Relaxed structures: Ge2BiGaTe5

In Ge2BiGaTe5, every Bi atom was replaced by Sc, Y or In. Each began in the structure of Ge2BiGaTe5, and the atoms and the lattice relaxed within its symmetry.

Ge2YGaTe5 (R3m), held on the lattice of Ge2BiGaTe5, relaxed in rev-vdW-DF2 (Quantum ESPRESSO):
{"group": "R3m", "cell": {"a": 4.19, "c": 52.259}, "sites": [["Ga", "3a", 0, 0, 0.3134], ["Ge", "3a", 0, 0, 0.0883], ["Ge", "3a", 0, 0, 0.4924], ["Te", "3a", 0, 0, 0.0054], ["Te", "3a", 0, 0, 0.2011], ["Te", "3a", 0, 0, 0.3938], ["Te", "3a", 0, 0, 0.606], ["Te", "3a", 0, 0, 0.7967], ["Y", "3a", 0, 0, 0.9029]]}
